Relaxed structures: BaTiO3

One point defect at a time was put into BaTiO3: O vacancy (site 2 of 2); Ti vacancy (site 2 of 2); Ti interstitial. The perfect cell has 30 atoms. Its lattice was held, and the atoms relaxed.

A neutral O vacancy (site 2 of 2) in BaTiO3 (P63/mmc), 30-atom cell, spin-polarized, relaxed in PBE (VASP):
{"group": "Amm2", "cell": {"a": 14.086, "b": 5.784, "c": 10.019}, "sites": [["Ba", "2a", 0, 0, 0.9962], ["Ba", "2b", 0.5, 0, 0.9981], ["Ba", "4c", 0.1651, 0, 0.6676], ["Ba", "4c", 0.3505, 0, 0.3315], ["O", "2b", 0.5, 0, 0.5127], ["O", "4c", 0.1701, 0, 0.168], ["O", "4c", 0.3274, 0, 0.8317], ["O", "4d", 0, 0.2192, 0.2755], ["O", "4e", 0.5, 0.2264, 0.7416], ["O", "8f", 0.1648, 0.2472, 0.4225], ["O", "8f", 0.3305, 0.2472, 0.0804], ["Ti", "4c", 0.1035, 0, 0.3243], ["Ti", "4c", 0.2551, 0, 0.996], ["Ti", "4c", 0.4069, 0, 0.6635]]}

A neutral Ti vacancy (site 2 of 2) in BaTiO3 (P63/mmc), 30-atom cell, spin-polarized, relaxed in PBE (VASP):
{"group": "P-3m1", "cell": {"a": 5.784, "c": 14.086}, "sites": [["Ba", "2c", 0, 0, 0.238], ["Ba", "2d", "1/3", "2/3", 0.0822], ["Ba", "2d", "1/3", "2/3", 0.4043], ["O", "6i", 0.0329, 0.5164, 0.7413], ["O", "6i", 0.1655, 0.3309, 0.5779], ["O", "6i", 0.1749, 0.3497, 0.9099], ["Ti", "1b", 0, 0, 0.5], ["Ti", "2d", "1/3", "2/3", 0.6487], ["Ti", "2d", "1/3", "2/3", 0.844]]}

A neutral Ti interstitial in BaTiO3 (P63/mmc), 30-atom cell, spin-polarized, relaxed in PBE (VASP):
{"group": "C2/m", "cell": {"a": 10.019, "b": 5.784, "c": 14.086, "beta": 90.0}, "sites": [["Ba", "4i", 0.0153, 0, 0.7569], ["Ba", "4i", 0.1714, 0.5, 0.9076], ["Ba", "4i", 0.2103, 0.5, 0.626], ["O", "4i", 0.0098, 0.5, 0.2465], ["O", "4i", 0.1706, 0, 0.9227], ["O", "4i", 0.1757, 0, 0.5785], ["O", "8j", 0.07, 0.2505, 0.4144], ["O", "8j", 0.0782, 0.2476, 0.0799], ["O", "8j", 0.2361, 0.2773, 0.2437], ["Ti", "2a", 0, 0, 0], ["Ti", "2c", 0, 0, 0.5], ["Ti", "2d", 0, 0.5, 0.5], ["Ti", "4i", 0.1589, 0.5, 0.1487], ["Ti", "4i", 0.1616, 0.5, 0.3398]]}
